Relaxed structures: BP

In BP, a fraction x of the B atoms was replaced by Ga. Every composition used one cell of 8 atoms with 4 of these sites, and the atoms and the lattice relaxed.

GaB3P4 (P-43m), relaxed in PBE (GPAW):
{"group": "P-43m", "cell": {"a": 4.818}, "sites": [["B", "3c", 0, 0.5, 0.5], ["Ga", "1a", 0, 0, 0], ["P", "4e", 0.2694, 0.2694, 0.7306]]}

GaBP2 (P-4m2), relaxed in MS2 (VASP):
{"group": "P-4m2", "cell": {"a": 3.471, "c": 5.129}, "sites": [["B", "1c", 0.5, 0.5, 0.5], ["Ga", "1a", 0, 0, 0], ["P", "2g", 0, 0.5, 0.2888]]}

Ga3BP4 (P-43m), relaxed in PBE (GPAW):
{"group": "P-43m", "cell": {"a": 5.298}, "sites": [["B", "1b", 0.5, 0.5, 0.5], ["Ga", "3d", 0, 0, 0.5], ["P", "4e", 0.2751, 0.2751, 0.2751]]}
